Tetragonal WCrS6 from first principles

This crystal was derived from WMoO6 (P4/mmm; itself made from WO3 by substitution) by replacing Mo by Cr, then replacing O by S.

VASP relaxed the cell in PBEsol, with PBE PAW potentials (S, Cr_pv, W_sv), a 520 eV cutoff, Gaussian smearing of 0.1 eV.

Computing times, on virtual CPUs of a shared server
Method | k-points | One run
PBEsol (VASP) | 8×8×4 | 5.5 min on 8 CPUs
One run is the wall time to compute the 8-atom cell from scratch, at fixed geometry with those k-points, plus any analysis of its bands, orbitals and charges, which differs between methods.

A machine-learned potential finds that this structure, once disturbed, distorts and gains at least 314 meV per atom. The last PBEsol run on this cell left a force of 0.18 eV/Å, so it isn't at rest in the electronic state that this run found. The density of states is a broadened average over interpolated bands, and can be 20% or more from the value at the Fermi level itself. The formation energy's elemental references include the S8 molecule. The spins were started parallel, and another order may lie lower. A review of the runs doubts the density of states and formation energy from PBEsol (VASP), as the run may have ended in a false, metastable or unconverged electronic or spin state.

Formation energy (eV/atom): PBEsol gives 0.100
Volume per atom (Å³): PBEsol gives 23.58
Density of states at E_F (states/eV per atom): PBEsol gives 0.91

It has no band gap in PBEsol, and the states at the Fermi level are mainly S p and Cr d.

In PBEsol it is unstable against its elements.

{"space_group": "P4/mmm (No. 123)", "abc_angstrom": [4.561, 4.561, 9.067], "angles": [90, 90, 90], "sites": [["S", "2g", 0, 0, 0.2454], ["S", "2f", 0, 0.5, 0], ["S", "2e", 0, 0.5, 0.5], ["Cr", "1a", 0, 0, 0], ["W", "1b", 0, 0, 0.5]]}